Relaxed structures: In3N2P

One point defect at a time was put into In3N2P: P vacancy (site 1 of 2); N-on-P antisite (site 2 of 2). The perfect cell has 24 atoms. Its lattice was held, and the atoms relaxed.

In3N2P (R3), relaxed in r2SCAN (VASP):
{"group": "R3", "cell": {"a": 6.495, "c": 18.333}, "sites": [["In", "3a", 0, 0, 0.1641], ["In", "3a", 0, 0, 0.48], ["In", "3a", 0, 0, 0.8356], ["In", "9b", 0.0426, 0.6833, 0.6746], ["N", "3a", 0, 0, 0.9584], ["N", "9b", 0.0122, 0.6777, 0.7934], ["P", "3a", 0, 0, 0.3008], ["P", "3a", 0, 0, 0.6171]]}

In3N2P (R3), relaxed in PBEsol (Quantum ESPRESSO):
{"group": "R3", "cell": {"a": 6.457, "c": 18.23}, "sites": [["In", "3a", 0, 0, 0.1642], ["In", "3a", 0, 0, 0.5216], ["In", "3a", 0, 0, 0.8353], ["In", "9b", 0.019, 0.7113, 0.9918], ["N", "3a", 0, 0, 0.0419], ["N", "9b", 0.0011, 0.6548, 0.5397], ["P", "3a", 0, 0, 0.3843], ["P", "3a", 0, 0, 0.6981]]}

A neutral P vacancy (site 1 of 2) in In3N2P (R3), 24-atom cell, relaxed in r2SCAN (VASP):
23
Lattice="-3.2473 -5.6245 0 6.4946 0 0 -3.2473 -1.8748 12.2217" pbc="T T T"
In 1.327 -5.584 0.173
In -2.252 -3.982 0.173
In 0.925 -1.683 0.173
N 1.144 -5.583 2.386
N -2.16 -3.824 2.386
N 1.015 -1.842 2.386
In 3.247 -1.875 2.778
In -3.247 -5.624 3.099
In 0 -3.75 3.088
P 3.247 -1.875 5.296
N 0 -3.75 5.361
In 1.202 -5.438 6.171
In -2.063 -3.946 6.171
In 0.861 -1.865 6.171
N 1.079 -5.606 8.357
N -2.147 -3.756 8.357
N 1.068 -1.887 8.357
In -3.247 -5.624 8.937
In 0 -3.75 8.998
In 3.247 -1.875 9.102
P -3.247 -5.624 11.446
N 3.247 -1.875 11.418
P 0 -3.75 11.543

A neutral P vacancy (site 1 of 2) in In3N2P (R3), 24-atom cell, relaxed in PBEsol (Quantum ESPRESSO):
23
Lattice="-3.2283 -5.5915 0 6.4565 0 0 -3.2283 -1.8638 12.1531" pbc="T T T"
In 1.328 -5.549 0.18
In -2.241 -3.967 0.18
In 0.913 -1.667 0.18
N 1.14 -5.549 2.38
N -2.147 -3.804 2.38
N 1.007 -1.83 2.38
In 3.228 -1.864 2.753
In -3.228 -5.592 3.097
In 0 -3.728 3.071
N 0 -3.728 5.326
P 3.228 -1.864 5.261
In 1.203 -5.402 6.132
In -2.052 -3.932 6.132
In 0.849 -1.849 6.132
N 1.074 -5.573 8.308
N -2.134 -3.735 8.308
N 1.061 -1.876 8.308
In -3.228 -5.592 8.884
In 0 -3.728 8.945
In 3.228 -1.864 9.043
N 3.228 -1.864 11.341
P -3.228 -5.592 11.382
P 0 -3.728 11.483

A neutral N-on-P antisite (site 2 of 2) in In3N2P (R3), 24-atom cell, relaxed in r2SCAN (VASP):
24
Lattice="-3.2473 -5.6245 0 6.4946 0 0 -3.2473 -1.8748 12.2217" pbc="T T T"
In 1.214 -5.352 0.028
In -1.994 -4 0.028
In 0.78 -1.897 0.028
N 1.097 -5.522 2.229
N -2.084 -3.813 2.229
N 0.987 -1.913 2.229
In 3.247 -1.875 2.623
In -3.247 -5.624 2.867
In 0 -3.75 3.133
P 3.247 -1.875 5.213
P -3.247 -5.624 5.393
N 0 -3.75 5.432
In 0.954 -5.485 6.301
In -1.98 -3.708 6.301
In 1.026 -2.056 6.301
N 1.062 -5.621 8.512
N -2.152 -3.734 8.512
N 1.09 -1.894 8.512
In 0 -3.75 9.133
In -3.247 -5.624 9.154
In 3.247 -1.875 9.21
N -3.247 -5.624 11.394
N 3.247 -1.875 11.461
P 0 -3.75 11.639

A neutral N-on-P antisite (site 2 of 2) in In3N2P (R3), 24-atom cell, relaxed in PBEsol (Quantum ESPRESSO):
24
Lattice="-3.2283 -5.5915 0 6.4565 0 0 -3.2283 -1.8638 12.1531" pbc="T T T"
In 1.212 -5.31 0.027
In -1.976 -3.986 0.027
In 0.764 -1.887 0.027
N 1.091 -5.486 2.215
N -2.068 -3.793 2.215
N 0.978 -1.904 2.215
In 3.228 -1.864 2.579
In -3.228 -5.592 2.848
In 0 -3.728 3.118
P 3.228 -1.864 5.163
P -3.228 -5.592 5.363
N 0 -3.728 5.4
In 0.942 -5.454 6.275
In -1.966 -3.68 6.275
In 1.024 -2.048 6.275
N 1.054 -5.588 8.47
N -2.138 -3.711 8.47
N 1.084 -1.884 8.47
In -3.228 -5.592 9.097
In 0 -3.728 9.091
In 3.228 -1.864 9.159
N -3.228 -5.592 11.321
N 3.228 -1.864 11.392
P 0 -3.728 11.593
